Trigonal CdZn3Ge2O8 from first principles

CdZn3Ge2O8 was built from CdZn3Sn2O8 (R-3m; itself made from Zn2SnO4 by substitution) by replacing Sn by Ge.

Our DFT code relaxed the cell in r2SCAN, with our DFT code's soft PAW datasets, plane waves to 500 eV, Gaussian smearing of 0.02 eV. That geometry also served for the hybrid HSE06 (our DFT code).

Computing times, on virtual CPUs of a shared AMD EPYC server
Method | k-points | One run
r2SCAN (our DFT code) | 5×5×5 | 32 s on 1 CPU
r2SCAN+rVV10 (our DFT code) | 5×5×5 | 72 s on 2 CPUs
LMBJ (VASP) | 5×5×5 | not given
HSE06 (our DFT code) | 3×3×3 | 44 s on 1 CPU
HISS (our DFT code) | 3×3×3 | 53 s on 1 CPU
One run is the wall time to compute the 14-atom cell from scratch, at fixed geometry with those k-points, plus any analysis of its bands, orbitals and charges, which differs between methods.

For the thermal conductivity, force constants were fitted to randomly displaced supercells, with k-meshes of their own, for the phonons' Boltzmann equation with three-phonon, four-phonon and isotope scattering. The crystal is perfect, ordered and at its 0 K volume, and conduction and scattering by electrons are left out. With r2SCAN or PBEsol, half of about 90 measured crystals came within a fifth and nine in ten within a factor of 2, not counting the softest and most anharmonic, for which no value is given. Heat that tunnels between modes is added, by Wigner's formula. Where vibrations are sensitive to thermal motion, as here, PBEsol has typically come out a sixth too low. A random alloy can conduct several times less than an ordered one, and tens of times less if its masses differ widely. A learned potential lacks long-range dipole forces, and is typically 10 to 25% from DFT.

The crystal is trigonal, R-3m (No. 166, hexagonal axes), with a = 6.019 Å, c = 14.576 Å. Its sites are O 18h (0.1738, 0.3476, 0.0886), 6c (0, 0, 0.2549); Zn 9d (0, 1/2, 1/2); Cd 3a (0, 0, 0); Ge 6c (0, 0, 0.3785).

Band gap (eV): r2SCAN gives 1.82, HSE06 gives 2.95
Formation energy (eV/atom): r2SCAN gives −1.621
Volume per atom (Å³): r2SCAN gives 10.89
Mean lattice thermal conductivity at 300 K (W/(m K)): r2SCAN gives 4.99

In r2SCAN the gap is direct; the valence edge is mainly O p; the conduction edge is mainly Zn s, O s and Ge s. The hybrid HISS in our DFT code disagrees on the band gap, giving 4.05 eV. PBEsol in our DFT code disagrees on the band gap, giving 1.07 eV.

At 0 K, r2SCAN finds no imaginary vibration at the zone centre.